Relaxed structures: HfZrN2

In HfZrN2, one Zr atom in 8 was replaced by Sc or Bi. All runs used one cell of 32 atoms, in which the atoms and the lattice relaxed.

HfZrN2 (P-3m1), relaxed in LDA (VASP):
{"group": "P-3m1", "cell": {"a": 3.122, "c": 10.771}, "sites": [["Hf", "2d", "1/3", "2/3", 0.876], ["N", "1a", 0, 0, 0], ["N", "1b", 0, 0, 0.5], ["N", "2c", 0, 0, 0.2464], ["Zr", "2d", "1/3", "2/3", 0.3739]]}

Sc substituting for Zr in HfZrN2 (P-3m1), 1 in 8, relaxed in LDA (VASP):
{"group": "P3m1", "cell": {"a": 6.238, "c": 10.753}, "sites": [["Hf", "1a", 0, 0, 0.1239], ["Hf", "1b", "1/3", "2/3", 0.8763], ["Hf", "3d", 0.3324, 0.1662, 0.8748], ["Hf", "3d", 0.5001, 0.0002, 0.1239], ["N", "1c", "2/3", "1/3", 0.2463], ["N", "1c", "2/3", "1/3", 0.5005], ["N", "1c", "2/3", "1/3", 0.753], ["N", "1c", "2/3", "1/3", 0], ["N", "3d", 0.1664, 0.3328, 0.2466], ["N", "3d", 0.1665, 0.3331, 0.7533], ["N", "3d", 0.1666, 0.3331, 0], ["N", "3d", 0.1668, 0.3336, 0.5002], ["Sc", "1a", 0, 0, 0.6258], ["Zr", "1b", "1/3", "2/3", 0.3736], ["Zr", "3d", 0.0023, 0.5011, 0.6259], ["Zr", "3d", 0.3325, 0.1662, 0.3755]]}

Bi substituting for Zr in HfZrN2 (P-3m1), 1 in 8, relaxed in LDA (VASP):
{"group": "P3m1", "cell": {"a": 6.284, "c": 10.867}, "sites": [["Bi", "1a", 0, 0, 0.6243], ["Hf", "1a", 0, 0, 0.1242], ["Hf", "1b", "1/3", "2/3", 0.883], ["Hf", "3d", 0.3323, 0.1661, 0.878], ["Hf", "3d", 0.5005, 0.001, 0.124], ["N", "1c", "2/3", "1/3", 0.0006], ["N", "1c", "2/3", "1/3", 0.2455], ["N", "1c", "2/3", "1/3", 0.4993], ["N", "1c", "2/3", "1/3", 0.7545], ["N", "3d", 0.1657, 0.3314, 0.2448], ["N", "3d", 0.1659, 0.3318, 0.0022], ["N", "3d", 0.1767, 0.3534, 0.7612], ["N", "3d", 0.1775, 0.3551, 0.4924], ["Zr", "1b", "1/3", "2/3", 0.3666], ["Zr", "3d", 0.0032, 0.5016, 0.626], ["Zr", "3d", 0.3327, 0.1664, 0.3722]]}
